Magnetic moments of Rb3PdFeO4 (Cmcm)

The starting structure is that of K3Pd2O4 (Cmcm), with the Pd on one of its sites replaced by Fe, and K replaced by Rb.

VASP relaxed the atoms and the lattice in PBE+U, with PBE PAW potentials (O, Fe_pv, Rb_sv, Pd), a 520 eV cutoff, Gaussian smearing of 0.05 eV, U = 5.3 eV on Fe d and 4×4×2 k-points along the computed cell's own vectors. r2SCAN was run once at that geometry, with no U, from the same starting spins. The spins are collinear and spin–orbit coupling is left out, so no moment has an orbital part. An atom's moment is the part within a sphere round it, so the atoms' moments needn't add up to the cell's. In a test, such moments on V to Ni lay typically 0.2 to 0.4 μB from measured ordered moments. In a test, a search of spin orders like the one below ended with antiparallel spins for three in four known antiferromagnets, and with parallel ones for seven in eight ferromagnets.

Computing times, on virtual CPUs of a shared Intel Xeon server
Method | k-points | Work | Runs | Total CPU time
PBE+U (VASP) | 4×4×2 | 1 cell of 18 atoms, relaxed | 7 | 2.3 h
r2SCAN (VASP) | 4×4×2 | 1 cell of 18 atoms, fixed geometry | 1 | 42 min
A total includes any relaxation, mostly from another method's geometry, and further runs for band edges, spin states, other properties or references, whose cells and meshes can differ.

The PBE+U formation energy is against the pure elements, each relaxed by the same method but with no U on Fe. It includes the fitted corrections of Wang et al. (2021) that the Materials Project uses: −0.687 eV for each O and −2.256 eV for each Fe. In a test on known compounds, such values lay typically 0.05 eV per atom from measured enthalpies, and over 0.18 in one case of ten. It doesn't show whether the crystal is stable against other compounds.

Net spin moment of the 18-atom cell: PBE+U gives 0.00 μB, r2SCAN gives 0.00 μB
Formation energy: PBE+U gives −1.393 eV/atom
Volume: PBE+U gives 20.39 Å³ per atom

In PBE+U the state given has antiparallel spins that cancel, and a gap at the computed k-points. Its spins started with sizes of 5 μB on Fe. The crystal was first relaxed from a start with parallel spins, and one other pattern of signs was then tried at that geometry. That lay 5 meV per atom of Fe below the first state, so it was relaxed in its turn and is the one given. The first had parallel spins, with a net moment of 10.00 μB for this cell. So small a difference leaves the true order open. The relaxation kept the symmetry of the atoms and their starting spins. Any distortions of under 0.02 Å were then averaged out. r2SCAN reached another spin state than PBE+U did.

The crystal is orthorhombic (Cmcm). Its 18-atom cell in fractional coordinates:
a, b, c = 5.949, 5.949, 11.328 Å; α, β, γ = 90°, 90°, 113.73°
O 0.1338 0.2735 0.8895
O 0.7265 0.8662 0.8895
O 0.2735 0.1338 0.1105
O 0.7265 0.8662 0.6105
O 0.8662 0.7265 0.1105
O 0.2735 0.1338 0.3895
O 0.1338 0.2735 0.6105
O 0.8662 0.7265 0.3895
Fe 0 0 0.5
Fe 0 0 0
Rb 0.3534 0.6466 0.0775
Rb 0.6466 0.3534 0.5775
Rb 0.3027 0.6973 0.75
Rb 0.6466 0.3534 0.9225
Rb 0.6973 0.3027 0.25
Rb 0.3534 0.6466 0.4225
Pd 0.0689 0.9311 0.25
Pd 0.9311 0.0689 0.75

Spin moments in μB, in the same order of atoms:
PBE+U: −0.13 −0.13 −0.13 0.13 −0.13 0.13 0.13 0.13 4.17 −4.17 0.00 0.00 0.00 0.00 0.00 0.00 0.00 0.00
r2SCAN: −0.04 −0.04 −0.04 0.04 −0.04 0.04 0.04 0.04 2.83 −2.83 0.00 0.00 0.00 0.00 0.00 0.00 0.00 0.00